Relaxed structures: HgZn2Se3

Hydrostatic pressure was applied to HgZn2Se3. The atoms and the lattice relaxed at each pressure.

HgZn2Se3 (Immm), at 2.5 GPa, relaxed in PBEsol (GPAW):
{"group": "Immm", "cell": {"a": 3.77, "b": 5.353, "c": 11.492}, "sites": [["Hg", "2a", 0, 0, 0], ["Se", "2d", 0, 0.5, 0], ["Se", "4j", 0, 0.5, 0.3177], ["Zn", "4i", 0, 0, 0.3339]]}

HgZn2Se3 (Immm), at 5 GPa, relaxed in PBEsol (GPAW):
{"group": "Immm", "cell": {"a": 3.734, "b": 5.308, "c": 11.394}, "sites": [["Hg", "2a", 0, 0, 0], ["Se", "2d", 0, 0.5, 0], ["Se", "4j", 0, 0.5, 0.3177], ["Zn", "4i", 0, 0, 0.3346]]}

HgZn2Se3 (Immm), at 7.5 GPa, relaxed in PBEsol (GPAW):
{"group": "Immm", "cell": {"a": 3.703, "b": 5.268, "c": 11.309}, "sites": [["Hg", "2a", 0, 0, 0], ["Se", "2d", 0, 0.5, 0], ["Se", "4j", 0, 0.5, 0.3177], ["Zn", "4i", 0, 0, 0.3351]]}
